Relaxed structures: WMn2Pt

A uniaxial stress strained WMn2Pt along [110]. Positive strain is tensile. The atoms and the rest of the lattice relaxed, so that the only stress is the imposed one.

WMn2Pt (P4/mmm), spin-polarized, relaxed in LDA (VASP):
{"group": "P4/mmm", "cell": {"a": 3.767, "c": 3.555}, "sites": [["Mn", "2e", 0, 0.5, 0.5], ["Pt", "1c", 0.5, 0.5, 0], ["W", "1a", 0, 0, 0]]}

WMn2Pt (P4/mmm), -0.8% uniaxial strain along [110], spin-polarized, relaxed in PBEsol (our DFT code):
{"group": "Cmmm", "cell": {"a": 5.328, "b": 5.37, "c": 3.601}, "sites": [["Mn", "4f", 0.25, 0.25, 0.5], ["Pt", "2b", 0, 0.5, 0], ["W", "2a", 0, 0, 0]]}

WMn2Pt (P4/mmm), -0.8% uniaxial strain along [110], spin-polarized, relaxed in LDA (VASP):
{"group": "Cmmm", "cell": {"a": 5.285, "b": 5.326, "c": 3.572}, "sites": [["Mn", "4f", 0.25, 0.25, 0.5], ["Pt", "2b", 0, 0.5, 0], ["W", "2a", 0, 0, 0]]}

WMn2Pt (P4/mmm), +0.8% uniaxial strain along [110], spin-polarized, relaxed in PBEsol (our DFT code):
{"group": "Cmmm", "cell": {"a": 5.373, "b": 5.414, "c": 3.568}, "sites": [["Mn", "4f", 0.25, 0.25, 0.5], ["Pt", "2b", 0, 0.5, 0], ["W", "2a", 0, 0, 0]]}

WMn2Pt (P4/mmm), +0.8% uniaxial strain along [110], spin-polarized, relaxed in LDA (VASP):
{"group": "Cmmm", "cell": {"a": 5.329, "b": 5.37, "c": 3.537}, "sites": [["Mn", "4f", 0.25, 0.25, 0.5], ["Pt", "2b", 0, 0.5, 0], ["W", "2a", 0, 0, 0]]}

WMn2Pt (P4/mmm), +1.6% uniaxial strain along [110], spin-polarized, relaxed in PBEsol (our DFT code):
{"group": "Cmmm", "cell": {"a": 5.375, "b": 5.457, "c": 3.552}, "sites": [["Mn", "4f", 0.25, 0.25, 0.5], ["Pt", "2b", 0, 0.5, 0], ["W", "2a", 0, 0, 0]]}

WMn2Pt (P4/mmm), +1.6% uniaxial strain along [110], spin-polarized, relaxed in LDA (VASP):
{"group": "Cmmm", "cell": {"a": 5.33, "b": 5.413, "c": 3.521}, "sites": [["Mn", "4f", 0.25, 0.25, 0.5], ["Pt", "2b", 0, 0.5, 0], ["W", "2a", 0, 0, 0]]}

WMn2Pt (P4/mmm), +1.6% uniaxial strain along [110], other dimensions held, spin-polarized, relaxed in PBEsol (our DFT code):
{"group": "Cmmm", "cell": {"a": 5.371, "b": 5.457, "c": 3.584}, "sites": [["Mn", "4f", 0.25, 0.25, 0.5], ["Pt", "2b", 0, 0.5, 0], ["W", "2a", 0, 0, 0]]}

WMn2Pt (P4/mmm), +1.6% uniaxial strain along [110], other dimensions held, spin-polarized, relaxed in LDA (VASP):
{"group": "Cmmm", "cell": {"a": 5.328, "b": 5.413, "c": 3.555}, "sites": [["Mn", "4f", 0.25, 0.25, 0.5], ["Pt", "2b", 0, 0.5, 0], ["W", "2a", 0, 0, 0]]}
